Relaxed structures: TiCo

In TiCo, every Co atom was replaced by Ni, Ru or Rh. Each began in the structure of TiCo, and the atoms and the lattice relaxed within its symmetry.

TiNi (P-6m2), unstable to distortion according to a learned potential, relaxed in PBEsol (VASP):
{"group": "P-6m2", "cell": {"a": 2.739, "c": 4.035}, "sites": [["Ni", "1e", "2/3", "1/3", 0], ["Ti", "1b", 0, 0, 0.5]]}

TiRu (P-6m2), unstable to distortion according to a learned potential, relaxed in PBEsol (VASP) (doubtful):
{"group": "P-6m2", "cell": {"a": 2.9, "c": 3.992}, "sites": [["Ru", "1e", "2/3", "1/3", 0], ["Ti", "1b", 0, 0, 0.5]]}

TiRh (P-6m2), held on the lattice of TiCo, relaxed in PBEsol (VASP) (doubtful):
{"group": "P-6m2", "cell": {"a": 2.821, "c": 3.756}, "sites": [["Rh", "1e", "2/3", "1/3", 0], ["Ti", "1b", 0, 0, 0.5]]}
